Cd2ZnHg3S5Te (P1)

This crystal was derived from Mg2Zn4S5Te (P3; itself made from ZnS by substitution) by replacing Mg by Cd, then replacing 75% of the Zn by Hg in an ordered pattern.

HSE06: hybrid DFT (VASP), gave the structure
r2SCAN: meta-GGA DFT (VASP), relaxed for itself

Computing times, on virtual CPUs of a shared Intel Xeon server
Method | k-points | One run
HSE06 (VASP) | 2×2×2 | 6.7 min on 8 CPUs
r2SCAN (VASP) | 5×5×4 | 4.8 min on 16 CPUs
LMBJ (VASP) | 5×5×4 | 26 min on 4 CPUs
One run is the wall time to compute the 12-atom cell from scratch, at fixed geometry with those k-points, plus any analysis of its bands, orbitals and charges, which differs between methods. Semilocal runs correct the energies, forces and stresses of HSE06 (VASP) for a coarse k-mesh, and a single run's time leaves them out.

Spin-orbit coupling is left out of the properties listed below, though the crystal holds Hg and Te. The formation energy's elemental references include the S8 molecule. The HSE06 k-mesh is coarse, which can put its gap about 0.1 eV off.

data_Cd2ZnHg3S5Te
_symmetry_space_group_name_H-M 'P1'
_symmetry_Int_Tables_number 1
_cell_length_a 6.851
_cell_length_b 7.253
_cell_length_c 7.256
_cell_angle_alpha 119.45
_cell_angle_beta 90.21
_cell_angle_gamma 90.28
loop_
_atom_site_label
_atom_site_fract_x
_atom_site_fract_y
_atom_site_fract_z
Cd1 0.0055 0.001 0.007
Cd2 0.9621 0.3312 0.6639
S1 0.3809 0.998 0.0187
S2 0.8534 0.9947 0.3262
S3 0.3836 0.6843 0.3319
S4 0.8814 0.6774 0.6695
S5 0.8813 0.3343 0.009
Zn1 0.5107 0.9702 0.3036
Hg1 0.0073 0.6745 0.3337
Hg2 0.5047 0.6882 0.6709
Hg3 0.5046 0.3355 0.0212
Te1 0.3746 0.3105 0.6444

Property | Method and value
Band gap (eV) | HSE06 gives 1.21, r2SCAN gives 0.64
Formation energy (eV/atom) | HSE06 gives −0.484, r2SCAN gives −0.487
Volume per atom (Å³) | HSE06 gives 26.17, r2SCAN gives 26.09

In HSE06 the gap is direct; the valence edge is mainly S p and Te p. PBEsol in the program VASP disagrees on the band gap, giving 0.23 eV. Local-orbital LDA in the program SIESTA disagrees on the band gap, giving 0.26 eV.

At 0 K, the machine-learned potential PET-OMat-S finds no imaginary vibration in a supercell of 24 atoms.